Relaxed structures: NbW

Films of NbW were cut with (001), (010), (100) or (110) faces. Each has the bulk's composition, and bare surfaces. Indices refer to the conventional cell of the ordered crystal (Cmme). On the cubic axes of the simpler crystal in which Nb and W aren't told apart, (001) is of the type {110}, (010) is of the type {110}, (100) is of the type {100} and (110) is of the type {211}. The in-plane lattice was held at the bulk's, and all atoms relaxed.

The (001) surface of NbW (Cmme), 9.2 Å film, relaxed in PBE (Quantum ESPRESSO):
4
Lattice="2.8002 0 0 -0.9377 2.6385 0 0 0 19.7811" pbc="T T F"
Nb 1.866 0.66 6.553
W -0.003 1.979 8.787
W 1.866 0.66 10.994
Nb -0.003 1.979 13.228

The (100) surface of NbW (Cmme), 9.7 Å film, relaxed in PBE (Quantum ESPRESSO):
24
Lattice="9.2148 0 0 0 4.5753 0 0 0 21.0714" pbc="T T F"
Nb 3.061 1.144 6.477
Nb 6.154 3.431 6.477
W 7.962 1.144 6.687
W 1.253 3.431 6.687
Nb 5.792 1.144 8.044
Nb 3.423 3.431 8.044
W 1.076 1.144 8.15
W 8.139 3.431 8.15
Nb 3.4 1.144 9.667
W 8.079 1.144 9.75
W 1.136 3.431 9.75
Nb 5.814 3.431 9.667
W 1.136 1.144 11.322
W 8.079 3.431 11.322
Nb 5.814 1.144 11.404
Nb 3.4 3.431 11.404
W 8.139 1.144 12.921
W 1.076 3.431 12.921
Nb 3.423 1.144 13.027
Nb 5.792 3.431 13.027
W 1.253 1.144 14.384
W 7.962 3.431 14.384
Nb 6.154 1.144 14.595
Nb 3.061 3.431 14.595

The (110) surface of NbW (Cmme), 9.2 Å film, relaxed in PBE (Quantum ESPRESSO):
14
Lattice="9.2148 0 0 0 2.8002 0 0 0 20.9129" pbc="T T F"
Nb 3.288 0.115 6.559
W 8.168 0.079 6.744
Nb 5.8 1.86 7.728
W 1.129 1.901 7.861
W 8.1 0.911 9.142
Nb 3.444 0.957 9.107
W 1.118 0.01 10.456
Nb 5.823 0.01 10.456
Nb 3.444 1.862 11.806
W 8.1 1.908 11.771
W 1.129 0.919 13.052
Nb 5.8 0.96 13.185
W 8.168 2.741 14.169
Nb 3.288 2.705 14.354
